Relaxed structures: Y6CoI10

One point defect at a time was put into Y6CoI10: Y-on-I antisite (site 3 of 5); Li interstitial. The perfect cell has 34 atoms. Its lattice was held, and the atoms relaxed.

Y6CoI10 (P-1), spin-polarized, relaxed in r2SCAN:
{"group": "P-1", "cell": {"a": 7.669, "b": 9.563, "c": 9.638, "alpha": 107.08, "beta": 104.71, "gamma": 96.78}, "sites": [["Co", "1a", 0, 0, 0], ["I", "2i", 0.088, 0.8164, 0.3722], ["I", "2i", 0.2194, 0.651, 0.7423], ["I", "2i", 0.2581, 0.4626, 0.0871], ["I", "2i", 0.3525, 0.2756, 0.4538], ["I", "2i", 0.4563, 0.095, 0.8138], ["Y", "2i", 0.0313, 0.9161, 0.7166], ["Y", "2i", 0.1094, 0.7721, 0.0404], ["Y", "2i", 0.3458, 0.1656, 0.1237]]}

Y6CoI10 (P-1), spin-polarized, relaxed in PBEsol:
{"group": "P-1", "cell": {"a": 7.505, "b": 9.366, "c": 9.438, "alpha": 107.09, "beta": 104.78, "gamma": 96.76}, "sites": [["Co", "1a", 0, 0, 0], ["I", "2i", 0.0887, 0.8135, 0.3739], ["I", "2i", 0.2201, 0.6463, 0.7393], ["I", "2i", 0.2622, 0.4666, 0.0885], ["I", "2i", 0.358, 0.2766, 0.4581], ["I", "2i", 0.454, 0.0964, 0.8108], ["Y", "2i", 0.0312, 0.915, 0.7141], ["Y", "2i", 0.1109, 0.7676, 0.04], ["Y", "2i", 0.3498, 0.166, 0.1242]]}

A neutral Y-on-I antisite (site 3 of 5) in Y6CoI10 (P-1), 34-atom cell, spin-polarized, relaxed in r2SCAN:
34
Lattice="5.2332 9.3142 0.0854 3.5932 -6.0567 -8.9771 -6.511 3.278 -8.9326" pbc="T T T"
Y 1.458 5.361 -15.613
I -1.763 0.08 -14.963
Y -0.71 -2.647 -13.212
I -0.034 3.812 -13.161
I -3.806 2.071 -12.12
I 3.918 1.935 -12.037
I -0.138 -0.189 -11.351
Y 2.198 4.335 -11.078
I 1.212 7.332 -10.713
I 3.632 -1.967 -10.407
Y -0.966 2.695 -10.402
Y 6.688 2.647 -10.255
I -2.68 5.351 -9.87
I 4.994 5.339 -9.733
Y -0.283 10.208 -9.723
Y 2.216 0.954 -9.604
Co 1.125 3.237 -8.957
Y 0.149 5.571 -8.293
I -2.713 1.166 -8.196
Y 2.524 -3.779 -8.149
I 5.004 1.208 -8.01
Y -4.435 3.769 -7.709
Y 3.204 3.835 -7.48
I -1.233 8.474 -7.334
I 1.178 -0.834 -7.238
Y 0.061 2.114 -6.892
I 2.4 6.594 -6.512
I 6.032 4.424 -5.757
I -1.672 4.556 -5.829
I 2.255 2.618 -4.754
I -1.684 1.046 -4.093
I 3.933 6.066 -2.527
Y 0.943 1.172 -2.16
Co 5.198 9.283 0.03

A neutral Y-on-I antisite (site 3 of 5) in Y6CoI10 (P-1), 34-atom cell, spin-polarized, relaxed in PBEsol:
34
Lattice="5.1151 9.115 0.0809 3.5212 -5.9296 -8.791 -6.3731 3.2156 -8.7488" pbc="T T T"
Y 1.432 5.261 -15.317
I -1.784 -0.016 -14.489
Y -0.625 -2.648 -12.896
I -0.062 3.697 -12.93
I -3.706 2.04 -11.894
I 3.833 1.885 -11.838
I -0.138 -0.202 -11.085
Y 2.141 4.257 -10.905
I 1.208 7.212 -10.546
I 3.563 -1.895 -10.22
Y -0.987 2.637 -10.199
Y 6.482 2.565 -10.062
I -2.593 5.285 -9.715
I 4.877 5.258 -9.562
Y -0.286 9.992 -9.536
Y 2.192 0.902 -9.405
Co 1.108 3.185 -8.793
Y 0.127 5.507 -8.132
Y 2.483 -3.688 -7.973
I -2.646 1.109 -8.013
I 4.882 1.148 -7.807
Y -4.26 3.725 -7.524
Y 3.167 3.77 -7.326
I -1.224 8.272 -7.179
I 1.162 -0.832 -7.053
Y 0.038 2.072 -6.727
I 2.371 6.504 -6.385
I -1.622 4.51 -5.685
I 5.862 4.328 -5.624
I 2.214 2.58 -4.642
I -1.694 1.069 -4.035
I 3.814 5.896 -2.511
Y 0.923 1.146 -2.098
Co 5.09 9.086 0.035

A neutral Li interstitial in Y6CoI10 (P-1), 34-atom cell, spin-polarized, relaxed in r2SCAN:
35
Lattice="5.2332 9.3142 0.0854 3.5932 -6.0567 -8.9771 -6.511 3.278 -8.9326" pbc="T T T"
Y 1.329 5.388 -15.71
I -1.61 0.555 -15.417
I 3.59 5.832 -13.629
I -0.065 3.976 -13.039
I -3.79 1.987 -12.102
I 3.923 2.019 -12.009
I -0.097 -0.06 -11.393
Y 2.193 4.4 -10.945
I 3.566 -1.973 -10.596
I 1.171 7.347 -10.495
Y -0.977 2.66 -10.409
Y 6.735 2.688 -10.271
I -2.641 5.319 -9.772
Y 2.219 0.915 -9.691
I 5.004 5.326 -9.702
Y -0.231 10.305 -9.556
Co -6.489 3.277 -8.908
Co 1.176 3.277 -8.917
Y 2.625 -3.758 -8.216
Y 0.113 5.632 -8.167
I -2.635 1.229 -8.105
I 4.992 1.21 -8.029
Y -4.387 3.871 -7.465
Y 3.329 3.862 -7.439
I 1.18 -0.812 -7.269
I -1.254 8.491 -7.243
Y 0.16 2.177 -6.898
I 2.47 6.629 -6.407
I -1.541 4.53 -5.788
I 6.082 4.578 -5.706
I 2.395 2.589 -4.784
Li 4.805 7.231 -4.843
I -1.216 0.625 -4.202
I 3.978 5.994 -2.443
Y 1.053 1.142 -2.054

A neutral Li interstitial in Y6CoI10 (P-1), 34-atom cell, spin-polarized, relaxed in PBEsol:
35
Lattice="5.1151 9.115 0.0809 3.5212 -5.9296 -8.791 -6.3731 3.2156 -8.7488" pbc="T T T"
Y 1.283 5.263 -15.373
I -1.557 0.578 -15.085
I 3.535 5.721 -13.351
I -0.095 3.893 -12.821
I -3.711 1.947 -11.891
I 3.87 1.96 -11.813
I -0.135 -0.095 -11.15
Y 2.17 4.331 -10.792
I 3.493 -1.914 -10.392
I 1.136 7.233 -10.313
Y -0.958 2.615 -10.175
Y 6.53 2.612 -10.085
I -2.591 5.242 -9.576
Y 2.16 0.914 -9.492
I 4.92 5.24 -9.525
Y -0.213 10.038 -9.386
Co -6.353 3.212 -8.731
Co 1.146 3.211 -8.734
Y 2.547 -3.636 -8.031
Y 0.122 5.504 -7.993
I 4.884 1.15 -7.865
I -2.609 1.179 -7.919
Y -4.238 3.809 -7.303
Y 3.252 3.779 -7.301
I 1.168 -0.83 -7.089
I -1.241 8.297 -7.082
Y 0.124 2.112 -6.681
I 2.448 6.526 -6.277
I -1.551 4.46 -5.619
I 5.941 4.454 -5.57
Li 4.797 7.095 -4.715
I 2.37 2.532 -4.634
I -1.228 0.633 -4.113
I 3.86 5.825 -2.398
Y 1.039 1.129 -2.041
